Li4Si2SeS5 (Cm)

This crystal was built from Ag2SiS3 (Cmc21) by replacing Ag by Li, then replacing 16.7% of the S by Se in an ordered pattern.

The geometry is from PBEsol (VASP, 520 eV cutoff) under symmetry constraints. Single-point runs followed with the hybrid HSE06 (VASP). Values from the machine-learned potential PET-OMAD-S and r2SCAN (GPAW) follow a separate relaxation.

Computing times, on virtual CPUs of a shared Intel Xeon server
Method | k-points | One run
PBEsol (VASP) | 4×4×4 | not given
r2SCAN (GPAW) | 4×4×4 | 1.8 min on 2 CPUs
HSE06 (VASP) | 3×3×3 | not given
PET-OMAD-S | n/a | under 1 s on 1 CPU
One run is the wall time to compute the 12-atom cell from scratch, at fixed geometry with those k-points, plus any analysis of its bands, orbitals and charges, which differs between methods. Semilocal runs correct the energies, forces and stresses of HSE06 (VASP) for a coarse k-mesh, and a single run's time leaves them out.

The formation energy's elemental references include the S8 molecule. The HSE06 k-mesh is coarse, which can put its gap about 0.05 eV off.

Property | Method and value
Band gap (eV) | PBEsol gives 2.81, HSE06 gives 3.95, r2SCAN gives 3.30
Formation energy (eV/atom) | PBEsol gives −1.041, PET-OMAD-S gives −1.044
Volume per atom (Å³) | PBEsol gives 19.81, PET-OMAD-S gives 19.76, r2SCAN gives 20.27
Mean static permittivity | PBEsol gives 7.1
Bulk modulus (GPa) | PBEsol gives 37, PET-OMAD-S gives 36, r2SCAN gives 38
Harmonic-mean electron mass (m_e) | HSE06 gives 0.570

In PBEsol the gap is indirect; the valence edge is mainly S p and Se p.

At 0 K, PBEsol finds no imaginary vibration at the zone centre.

The crystal is monoclinic (Cm). Its primitive cell in POSCAR format:
Li4Si2SeS5
1.0
5.7791 -3.3904 -0.0333
5.7791 3.3904 0.0333
0 0.0588 6.0674
Si Se S Li
2 1 5 4
Direct
0.6642 0.3358 0.4674
0.329 0.671 0.9802
0.6508 0.3492 0.8558
0.3568 0.6432 0.3471
0.9595 0.3477 0.386
0.0355 0.6591 0.8872
0.6523 0.0405 0.386
0.3409 0.9645 0.8872
0.0264 0.3198 0.9988
0.9873 0.683 0.4921
0.6802 0.9736 0.9988
0.317 0.0127 0.4921

Si has 3 S at 2.08 to 2.23 and 1 Se at 2.32 to 2.36 Å.